Relaxed structures: Ag2ZnI4

In Ag2ZnI4, one Zn atom in 4 was replaced by Ga, Cd or Hg. All runs used one cell of 28 atoms, in which the atoms and the lattice relaxed.

Ag2ZnI4 (Pmn21), relaxed in HSE06:
{"group": "Pmn2_1", "cell": {"a": 9.278, "b": 7.747, "c": 7.404}, "sites": [["Ag", "4b", 0.2472, 0.1793, 0.0022], ["I", "2a", 0, 0.3586, 0.1361], ["I", "2a", 0, 0.661, 0.6478], ["I", "4b", 0.2394, 0.8243, 0.1154], ["Zn", "2a", 0, 0.6764, 0.0039]]}

Ag2ZnI4 (Pmn21), relaxed in PBEsol:
{"group": "Pmn2_1", "cell": {"a": 8.911, "b": 7.527, "c": 7.179}, "sites": [["Ag", "4b", 0.2475, 0.179, 0.0011], ["I", "2a", 0, 0.3553, 0.1503], ["I", "2a", 0, 0.6473, 0.6415], ["I", "4b", 0.2492, 0.823, 0.1125], ["Zn", "2a", 0, 0.6744, 0.0039]]}

Ag2ZnI4 (Pmn21), relaxed in r2SCAN+D4:
{"group": "Pmn2_1", "cell": {"a": 8.927, "b": 7.643, "c": 7.274}, "sites": [["Ag", "4b", 0.246, 0.1808, 0.9989], ["I", "2a", 0, 0.3613, 0.154], ["I", "2a", 0, 0.6454, 0.646], ["I", "4b", 0.2493, 0.8245, 0.1104], ["Zn", "2a", 0, 0.6746, 0.0044]]}

Ga substituting for Zn in Ag2ZnI4 (Pmn21), 1 in 4, spin-polarized, relaxed in HSE06:
28
Lattice="0 7.787 7.4485 0 -7.7769 7.4378 9.2904 0.0051 7.4431" pbc="T T T"
I 0 2.587 2.639
Ag 2.384 1.367 3.669
I 4.67 -2.657 6.318
I 0 5.127 6.402
I 0 -2.77 6.499
I 2.411 1.318 6.526
Zn 0 -5.252 7.433
Ag 2.342 -1.402 7.418
Ag 6.964 -1.346 7.421
Ga 0 2.504 7.404
I 4.662 -4.977 10.138
I 4.628 2.805 10.143
I 0 2.657 10.214
I 6.866 -1.378 10.286
I 2.442 -1.34 10.291
I 2.424 6.404 10.292
Zn 4.644 -2.517 11.125
Ag 6.906 1.372 11.112
Zn 4.646 5.265 11.13
Ag 2.368 1.392 11.196
I 4.62 -2.652 13.761
I 6.879 1.323 13.969
I 7.053 -6.369 14.054
I 2.238 1.413 14.059
Ag 6.949 -1.397 14.861
Ag 2.327 -1.341 14.864
I 6.848 -1.335 17.734
Ag 6.922 1.397 18.639

Ga substituting for Zn in Ag2ZnI4 (Pmn21), 1 in 4, spin-polarized, relaxed in PBEsol:
28
Lattice="0 7.5666 7.2161 0 -7.5435 7.1921 8.9219 0.0115 7.2041" pbc="T T T"
I 0 2.629 2.612
Ag 2.292 1.343 3.564
I 0 4.972 6.101
I 0 -2.654 6.183
I 2.46 1.295 6.337
Zn 0 -5.082 7.191
Ag 2.251 -1.346 7.187
Ag 6.695 -1.322 7.187
Ga 0 2.394 7.158
I 4.482 -4.835 9.699
I 4.44 2.72 9.711
I 0 2.707 9.93
I 2.254 -1.295 9.984
I 6.685 -1.328 9.978
I 2.237 6.227 9.99
Zn 4.462 -2.439 10.768
Ag 2.269 1.371 10.84
Ag 6.63 1.354 10.768
Zn 4.46 5.116 10.78
I 4.439 -2.669 13.368
I 4.483 4.886 13.38
I 6.462 1.307 13.541
I 6.688 -6.174 13.618
I 2.234 1.382 13.63
Ag 2.227 -1.31 14.391
Ag 6.671 -1.334 14.391
I 6.667 -1.284 17.188
Ag 6.653 1.383 18.044

Ga substituting for Zn in Ag2ZnI4 (Pmn21), 1 in 4, spin-polarized, relaxed in r2SCAN:
28
Lattice="0 7.7269 7.3676 0 -7.6957 7.335 9.1255 0.0156 7.3513" pbc="T T T"
I 0 2.642 2.636
Ag 2.355 1.378 3.639
I 0 -2.73 6.344
I 0 5.031 6.282
I 2.479 1.326 6.47
Zn 0 -5.178 7.341
Ag 2.298 -1.375 7.332
Ag 6.852 -1.349 7.335
Ga 0 2.431 7.299
I 4.582 -4.898 9.925
I 4.543 2.814 9.942
I 0 2.713 10.08
I 2.351 -1.313 10.187
I 6.793 -1.345 10.183
I 2.333 6.366 10.199
Zn 4.564 -2.479 10.982
Ag 6.77 1.394 10.99
Zn 4.562 5.233 10.999
Ag 2.336 1.411 11.064
I 4.54 -2.673 13.601
I 4.586 5.039 13.618
I 6.646 1.342 13.821
I 6.895 -6.298 13.892
I 2.23 1.414 13.908
Ag 6.828 -1.359 14.683
Ag 2.273 -1.334 14.686
I 6.775 -1.297 17.538
Ag 6.789 1.426 18.415

Ga substituting for Zn in Ag2ZnI4 (Pmn21), 1 in 4, spin-polarized, relaxed in r2SCAN+D4:
28
Lattice="0 7.6672 7.3076 0 -7.6224 7.2608 8.9859 0.0224 7.2842" pbc="T T T"
I 0 2.69 2.625
Ag 2.317 1.386 3.62
I 0 -2.697 6.222
I 0 4.941 6.186
I 2.513 1.328 6.429
Ga 0 2.366 7.226
Zn 0 -5.117 7.268
Ag 2.256 -1.356 7.278
Ag 6.759 -1.356 7.274
I 4.512 -4.833 9.777
I 4.474 2.812 9.8
I 0 2.761 9.978
I 2.271 -1.291 10.113
I 6.73 -1.318 10.105
I 2.256 6.327 10.128
Zn 4.495 -2.444 10.879
Ag 6.669 1.408 10.905
Zn 4.491 5.201 10.903
Ag 2.3 1.425 10.968
I 4.475 -2.684 13.484
I 4.51 4.961 13.508
I 6.473 1.35 13.713
I 6.762 -6.238 13.772
I 2.224 1.407 13.796
Ag 2.227 -1.334 14.558
Ag 6.73 -1.333 14.562
I 6.715 -1.268 17.398
Ag 6.686 1.447 18.253

Cd substituting for Zn in Ag2ZnI4 (Pmn21), 1 in 4, relaxed in HSE06:
28
Lattice="0 7.79 7.4459 0 -7.7933 7.4493 9.2949 -0.0016 7.4476" pbc="T T T"
I 0 2.588 2.635
Ag 2.377 1.362 3.668
I 4.67 -2.651 6.324
I 0 5.155 6.379
I 0 -2.789 6.503
I 2.367 1.304 6.533
Zn 0 -5.269 7.441
Ag 2.334 -1.422 7.431
Ag 6.968 -1.348 7.427
Cd 0 2.532 7.411
I 4.659 -4.996 10.159
I 0 2.639 10.22
I 4.636 2.795 10.157
I 2.445 -1.354 10.299
I 6.866 -1.39 10.291
I 2.429 6.402 10.289
Zn 4.647 -2.531 11.134
Ag 6.918 1.361 11.116
Zn 4.648 5.26 11.132
Ag 2.375 1.378 11.197
I 4.625 -2.653 13.772
I 6.928 1.302 13.981
I 7.056 -6.388 14.065
I 2.238 1.404 14.063
Ag 2.327 -1.35 14.875
Ag 6.961 -1.424 14.879
I 6.85 -1.356 17.747
Ag 6.92 1.377 18.645

Cd substituting for Zn in Ag2ZnI4 (Pmn21), 1 in 4, relaxed in PBEsol:
28
Lattice="0 7.5714 7.2133 0 -7.5702 7.212 8.9229 0.0006 7.2127" pbc="T T T"
I 0 2.635 2.605
Ag 2.281 1.328 3.555
I 0 5.036 6.064
I 0 -2.679 6.188
I 2.377 1.279 6.346
Zn 0 -5.1 7.206
Ag 2.247 -1.377 7.203
Ag 6.688 -1.316 7.203
Cd 0 2.468 7.175
I 4.477 -4.873 9.727
I 4.446 2.698 9.727
I 6.686 -1.356 9.992
I 2.263 -1.321 9.994
I 0 2.675 9.952
I 2.237 6.214 9.992
Zn 4.465 -2.471 10.784
Ag 6.642 1.329 10.767
Zn 4.458 5.099 10.785
Ag 2.282 1.341 10.855
I 4.437 -2.686 13.386
I 4.486 4.885 13.387
I 6.685 -6.196 13.645
I 6.546 1.28 13.558
I 2.237 1.374 13.646
Ag 6.676 -1.376 14.416
Ag 2.235 -1.315 14.416
I 6.66 -1.32 17.206
Ag 6.641 1.341 18.068

Cd substituting for Zn in Ag2ZnI4 (Pmn21), 1 in 4, relaxed in r2SCAN:
28
Lattice="0 7.7362 7.3655 0 -7.7334 7.3625 9.1102 0.0014 7.364" pbc="T T T"
I 0 2.655 2.626
Ag 2.342 1.367 3.626
I 0 5.113 6.228
I 0 -2.77 6.352
I 2.386 1.295 6.475
Cd 0 2.513 7.323
Zn 0 -5.212 7.359
Ag 2.288 -1.418 7.356
Ag 6.834 -1.35 7.359
I 4.572 -4.939 9.959
I 4.538 2.796 9.961
I 0 2.68 10.127
I 6.787 -1.377 10.204
I 2.356 -1.338 10.202
I 2.324 6.358 10.205
Zn 4.56 -2.515 11.006
Ag 6.769 1.368 10.99
Zn 4.551 5.22 11.008
Ag 2.346 1.379 11.092
I 4.529 -2.702 13.627
I 4.581 5.032 13.628
I 6.724 1.296 13.839
I 6.871 -6.336 13.935
I 2.239 1.398 13.936
Ag 6.822 -1.416 14.72
Ag 2.276 -1.348 14.724
I 6.754 -1.336 17.566
Ag 6.764 1.38 18.456

Cd substituting for Zn in Ag2ZnI4 (Pmn21), 1 in 4, relaxed in r2SCAN+D4:
28
Lattice="0 7.6855 7.3106 0 -7.6763 7.301 8.9505 0.0046 7.3058" pbc="T T T"
I 0 2.707 2.615
Ag 2.302 1.369 3.604
I 0 5.069 6.126
I 0 -2.752 6.243
I 2.39 1.288 6.435
Zn 0 -5.165 7.298
Ag 2.249 -1.411 7.307
Ag 6.716 -1.35 7.315
Cd 0 2.496 7.263
I 4.495 -4.889 9.82
I 4.456 2.792 9.824
I 6.713 -1.361 10.142
I 2.277 -1.322 10.134
I 0 2.718 10.053
I 2.237 6.32 10.146
Zn 4.482 -2.496 10.918
Ag 6.649 1.374 10.909
Zn 4.468 5.185 10.922
Ag 2.312 1.38 11.018
I 4.448 -2.739 13.524
I 4.502 4.942 13.529
I 6.56 1.292 13.741
I 6.714 -6.291 13.839
I 2.237 1.39 13.844
Ag 6.701 -1.406 14.613
Ag 2.234 -1.346 14.621
I 6.673 -1.317 17.44
Ag 6.638 1.385 18.324

Hg substituting for Zn in Ag2ZnI4 (Pmn21), 1 in 4, relaxed in HSE06:
28
Lattice="0 7.7934 7.4467 0 -7.7955 7.4488 9.2916 -0.001 7.4478" pbc="T T T"
I 0 2.589 2.639
Ag 2.377 1.36 3.668
I 4.671 -2.651 6.323
I 0 5.164 6.372
I 0 -2.792 6.503
I 2.377 1.299 6.531
Zn 0 -5.27 7.446
Ag 2.334 -1.424 7.428
Ag 6.971 -1.347 7.426
Hg 0 2.525 7.414
I 4.657 -4.997 10.16
I 0 2.653 10.234
I 4.634 2.797 10.159
I 2.444 -1.351 10.297
I 6.863 -1.391 10.29
I 2.429 6.404 10.289
Zn 4.643 -2.531 11.133
Ag 6.915 1.359 11.116
Zn 4.649 5.263 11.132
Ag 2.37 1.381 11.199
I 4.62 -2.652 13.77
I 6.914 1.298 13.979
I 7.054 -6.389 14.066
I 2.238 1.406 14.065
Ag 6.957 -1.425 14.876
Ag 2.321 -1.348 14.874
I 6.848 -1.352 17.745
Ag 6.922 1.38 18.647

Hg substituting for Zn in Ag2ZnI4 (Pmn21), 1 in 4, relaxed in PBEsol:
28
Lattice="0 7.5793 7.2131 0 -7.5817 7.2157 8.913 -0.0012 7.2144" pbc="T T T"
I 0 2.632 2.612
Ag 2.283 1.322 3.555
I 0 5.054 6.053
I 0 -2.689 6.195
I 2.391 1.269 6.341
Zn 0 -5.108 7.217
Ag 2.251 -1.381 7.198
Ag 6.687 -1.313 7.201
Hg 0 2.465 7.187
I 4.474 -4.881 9.729
I 4.439 2.7 9.728
I 6.677 -1.363 9.99
I 2.26 -1.319 9.992
I 0 2.686 9.981
I 2.236 6.218 9.989
Zn 4.457 -2.478 10.784
Ag 6.63 1.321 10.769
Zn 4.456 5.102 10.783
Ag 2.277 1.34 10.864
I 4.425 -2.694 13.386
I 4.488 4.886 13.385
I 6.522 1.268 13.555
I 6.674 -6.204 13.655
I 2.239 1.377 13.654
Ag 6.662 -1.382 14.412
Ag 2.226 -1.314 14.415
I 6.653 -1.321 17.206
Ag 6.636 1.339 18.078

Hg substituting for Zn in Ag2ZnI4 (Pmn21), 1 in 4, relaxed in r2SCAN:
28
Lattice="0 7.7418 7.366 0 -7.7383 7.3622 9.1032 0.0018 7.3641" pbc="T T T"
I 0 2.655 2.633
Ag 2.343 1.363 3.627
I 0 5.126 6.215
I 0 -2.774 6.356
I 2.405 1.288 6.47
Ag 2.292 -1.418 7.349
Hg 0 2.502 7.331
Zn 0 -5.215 7.367
Ag 6.84 -1.349 7.356
I 4.57 -4.941 9.959
I 4.533 2.799 9.96
I 6.781 -1.378 10.201
I 2.354 -1.333 10.198
I 0 2.698 10.152
I 2.322 6.362 10.203
Zn 4.553 -2.516 11.004
Ag 6.761 1.365 10.991
Zn 4.55 5.224 11.006
Ag 2.34 1.382 11.096
I 4.519 -2.704 13.624
I 4.584 5.036 13.626
I 6.698 1.29 13.835
I 6.864 -6.338 13.939
I 2.239 1.402 13.941
Ag 6.811 -1.417 14.713
Ag 2.264 -1.347 14.72
I 6.749 -1.331 17.562
Ag 6.764 1.384 18.46

Hg substituting for Zn in Ag2ZnI4 (Pmn21), 1 in 4, relaxed in r2SCAN+D4:
28
Lattice="0 7.691 7.31 0 -7.6829 7.3015 8.9417 0.004 7.3058" pbc="T T T"
I 0 2.708 2.621
Ag 2.303 1.367 3.604
I 0 5.078 6.11
I 0 -2.758 6.246
I 2.409 1.28 6.431
Zn 0 -5.169 7.307
Ag 2.252 -1.412 7.3
Ag 6.723 -1.352 7.311
Hg 0 2.481 7.277
I 4.492 -4.892 9.82
I 4.45 2.795 9.824
I 6.706 -1.362 10.138
I 2.273 -1.318 10.129
I 0 2.738 10.082
I 2.235 6.324 10.143
Zn 4.475 -2.498 10.915
Ag 6.639 1.371 10.91
Zn 4.467 5.189 10.919
Ag 2.305 1.382 11.022
I 4.437 -2.741 13.521
I 4.504 4.946 13.525
I 6.533 1.284 13.737
I 6.705 -6.296 13.844
I 2.236 1.391 13.848
Ag 6.69 -1.408 14.605
Ag 2.219 -1.348 14.617
I 6.669 -1.314 17.435
Ag 6.636 1.386 18.327
